Relaxed structures: Hf6CuTe2

The outermost plane of Hf on both faces of a (10-10) film of Hf6CuTe2 was replaced by Ti, Zr or Sn. The film has 18 atoms in its cell. They relaxed, at the in-plane lattice that an earlier step gave it.

A (10-10) film of Hf6CuTe2, about 13 Å thick (on the ordered crystal's own axes), relaxed in PBEsol:
18
Lattice="7.5006 0 0 0 3.7215 0 0 0 24.7342" pbc="T T F"
Hf 2.237 0 6.799
Te 7.433 1.861 6.867
Hf 4.59 1.861 7.507
Cu 3.815 0 9.119
Hf 6.801 0 9.139
Hf 1.939 1.861 9.125
Hf 4.669 1.861 10.675
Te 0.013 1.861 11.299
Hf 2.255 0 11.739
Hf 6.005 0 12.996
Te 3.763 1.861 13.436
Hf 0.919 1.861 14.059
Cu 0.065 0 15.615
Hf 3.051 0 15.595
Hf 5.69 1.861 15.609
Hf 0.839 1.861 17.227
Hf 5.988 0 17.935
Te 3.683 1.861 17.867

A (10-10) film of Hf6CuTe2, about 13 Å thick (on the ordered crystal's own axes), relaxed in r2SCAN:
18
Lattice="7.5006 0 0 0 3.7215 0 0 0 24.7342" pbc="T T F"
Hf 2.235 0 6.703
Te 7.423 1.861 6.784
Hf 4.577 1.861 7.423
Cu 3.814 0 9.064
Hf 6.817 0 9.098
Hf 1.941 1.861 9.084
Hf 4.665 1.861 10.644
Te 0.02 1.861 11.288
Hf 2.26 0 11.738
Hf 6.011 0 12.996
Te 3.771 1.861 13.446
Hf 0.915 1.861 14.09
Hf 3.067 0 15.636
Hf 5.691 1.861 15.65
Cu 0.064 0 15.67
Hf 0.827 1.861 17.311
Hf 5.985 0 18.031
Te 3.673 1.861 17.95

A (10-10) film of Hf6CuTe2, about 13 Å thick (on the ordered crystal's own axes), with Ti for the outermost Hf, spin-polarized, relaxed in PBEsol:
18
Lattice="7.5006 0 0 0 3.7215 0 0 0 24.137" pbc="T T F"
Te 7.457 1.861 6.596
Ti 2.153 0 6.674
Hf 4.582 1.861 7.233
Cu 3.831 0 8.819
Hf 6.8 0 8.83
Hf 1.96 1.861 8.824
Hf 4.68 1.861 10.385
Te 0.024 1.861 10.989
Hf 2.265 0 11.438
Hf 6.015 0 12.699
Te 3.774 1.861 13.148
Hf 0.93 1.861 13.752
Cu 0.081 0 15.318
Hf 3.05 0 15.307
Hf 5.71 1.861 15.313
Hf 0.832 1.861 16.904
Ti 5.904 0 17.463
Te 3.706 1.861 17.541

A (10-10) film of Hf6CuTe2, about 13 Å thick (on the ordered crystal's own axes), with Ti for the outermost Hf, spin-polarized, relaxed in r2SCAN (doubtful):
18
Lattice="7.5006 0 0 0 3.7215 0 0 0 24.137" pbc="T T F"
Te 7.434 1.861 6.506
Ti 2.138 0 6.561
Hf 4.584 1.861 7.184
Cu 3.831 0 8.786
Hf 6.811 0 8.782
Hf 1.964 1.861 8.758
Hf 4.676 1.861 10.367
Te 0.037 1.861 10.964
Hf 2.278 0 11.443
Hf 6.028 0 12.694
Te 3.787 1.861 13.173
Hf 0.925 1.861 13.77
Cu 0.081 0 15.351
Hf 3.061 0 15.355
Hf 5.714 1.861 15.379
Hf 0.834 1.861 16.953
Ti 5.888 0 17.576
Te 3.684 1.861 17.631

A (10-10) film of Hf6CuTe2, about 13 Å thick (on the ordered crystal's own axes), with Zr for the outermost Hf, spin-polarized, relaxed in PBEsol:
18
Lattice="7.5006 0 0 0 3.7215 0 0 0 24.137" pbc="T T F"
Zr 2.209 0 6.454
Te 7.42 1.861 6.57
Hf 4.599 1.861 7.239
Cu 3.817 0 8.819
Hf 6.81 0 8.836
Hf 1.944 1.861 8.817
Hf 4.674 1.861 10.38
Te 0.019 1.861 10.996
Hf 2.26 0 11.434
Hf 6.01 0 12.703
Te 3.769 1.861 13.141
Hf 0.924 1.861 13.757
Cu 0.067 0 15.318
Hf 3.06 0 15.301
Hf 5.695 1.861 15.32
Hf 0.848 1.861 16.898
Te 3.67 1.861 17.567
Zr 5.96 0 17.683

A (10-10) film of Hf6CuTe2, about 13 Å thick (on the ordered crystal's own axes), with Zr for the outermost Hf, spin-polarized, relaxed in r2SCAN (doubtful):
18
Lattice="7.5006 0 0 0 3.7215 0 0 0 24.137" pbc="T T F"
Zr 2.183 0 6.367
Te 7.387 1.861 6.475
Hf 4.581 1.861 7.188
Cu 3.826 0 8.778
Hf 6.841 0 8.79
Hf 1.949 1.861 8.767
Hf 4.679 1.861 10.354
Te 0.034 1.861 10.982
Hf 2.273 0 11.433
Hf 6.023 0 12.704
Te 3.784 1.861 13.155
Hf 0.929 1.861 13.783
Hf 3.091 0 15.347
Cu 0.076 0 15.359
Hf 5.699 1.861 15.37
Hf 0.831 1.861 16.949
Te 3.636 1.861 17.662
Zr 5.934 0 17.77

A (10-10) film of Hf6CuTe2, about 13 Å thick (on the ordered crystal's own axes), with Sn for the outermost Hf, relaxed in PBEsol:
18
Lattice="7.5006 0 0 0 3.7215 0 0 0 24.137" pbc="T T F"
Sn 2.661 0 6.346
Te 7.377 1.861 6.683
Hf 4.671 1.861 7.272
Hf 1.895 1.861 8.77
Cu 3.738 0 8.875
Hf 6.682 0 8.853
Hf 4.591 1.861 10.404
Te 7.453 1.861 10.977
Hf 2.183 0 11.415
Hf 5.934 0 12.722
Te 3.703 1.861 13.16
Hf 0.841 1.861 13.733
Hf 2.932 0 15.284
Cu 7.488 0 15.262
Hf 5.645 1.861 15.367
Hf 0.921 1.861 16.865
Te 3.627 1.861 17.454
Sn 6.412 0 17.791

A (10-10) film of Hf6CuTe2, about 13 Å thick (on the ordered crystal's own axes), with Sn for the outermost Hf, relaxed in r2SCAN:
18
Lattice="7.5006 0 0 0 3.7215 0 0 0 24.137" pbc="T T F"
Sn 2.685 0 6.272
Te 7.368 1.861 6.618
Hf 4.67 1.861 7.224
Hf 1.89 1.861 8.723
Cu 3.732 0 8.833
Hf 6.69 0 8.816
Hf 4.584 1.861 10.377
Te 7.451 1.861 10.969
Hf 2.184 0 11.406
Hf 5.934 0 12.731
Te 3.701 1.861 13.168
Hf 0.833 1.861 13.76
Hf 2.94 0 15.321
Cu 7.482 0 15.304
Hf 5.64 1.861 15.414
Hf 0.92 1.861 16.913
Te 3.617 1.861 17.519
Sn 6.435 0 17.865
